Relaxed structures: MgIn2Se4

One point defect at a time was put into MgIn2Se4: In vacancy; Cu interstitial. The perfect cell has 28 atoms. Its lattice was held, and the atoms relaxed.

A neutral In vacancy in MgIn2Se4 (P-42m), 28-atom cell, spin-polarized, relaxed in r2SCAN:
{"group": "I222", "cell": {"a": 11.633, "b": 11.633, "c": 11.881}, "sites": [["In", "2b", 0, 0.5, 0.5], ["In", "2c", 0, 0, 0.5], ["In", "2d", 0, 0.5, 0], ["In", "8k", 0.2462, 0.2581, 0.0056], ["Mg", "8k", 0.0039, 0.2609, 0.2454], ["Se", "8k", 0.0793, 0.136, 0.9191], ["Se", "8k", 0.1296, 0.1217, 0.3646], ["Se", "8k", 0.1365, 0.3834, 0.6335], ["Se", "8k", 0.1413, 0.3997, 0.1417]]}

A neutral In vacancy in MgIn2Se4 (P-42m), 28-atom cell, spin-polarized, relaxed in PBEsol:
{"group": "I222", "cell": {"a": 11.547, "b": 11.547, "c": 11.687}, "sites": [["In", "2b", 0, 0.5, 0.5], ["In", "2c", 0, 0, 0.5], ["In", "2d", 0, 0.5, 0], ["In", "8k", 0.2463, 0.2587, 0.0062], ["Mg", "8k", 0.0037, 0.2622, 0.2459], ["Se", "8k", 0.0774, 0.1336, 0.921], ["Se", "8k", 0.1319, 0.1196, 0.3615], ["Se", "8k", 0.1401, 0.3867, 0.6363], ["Se", "8k", 0.1437, 0.4028, 0.1446]]}

A neutral Cu interstitial in MgIn2Se4 (P-42m), 28-atom cell, relaxed in r2SCAN:
{"group": "I-42m", "cell": {"a": 11.633, "c": 11.881}, "sites": [["Cu", "2b", 0, 0, 0.5], ["In", "16j", 0.004, 0.2524, 0.7518], ["Mg", "8i", 0.2471, 0.2471, 0.004], ["Se", "8i", 0.1157, 0.1157, 0.8859], ["Se", "8i", 0.1209, 0.1209, 0.3832], ["Se", "16j", 0.1156, 0.3836, 0.1139]]}

A neutral Cu interstitial in MgIn2Se4 (P-42m), 28-atom cell, relaxed in PBEsol:
{"group": "I-42m", "cell": {"a": 11.547, "c": 11.687}, "sites": [["Cu", "2b", 0, 0, 0.5], ["In", "16j", 0.0045, 0.2531, 0.7526], ["Mg", "8i", 0.2463, 0.2463, 0.0051], ["Se", "8i", 0.1122, 0.1122, 0.8891], ["Se", "8i", 0.1207, 0.1207, 0.3837], ["Se", "16j", 0.1125, 0.3873, 0.1103]]}
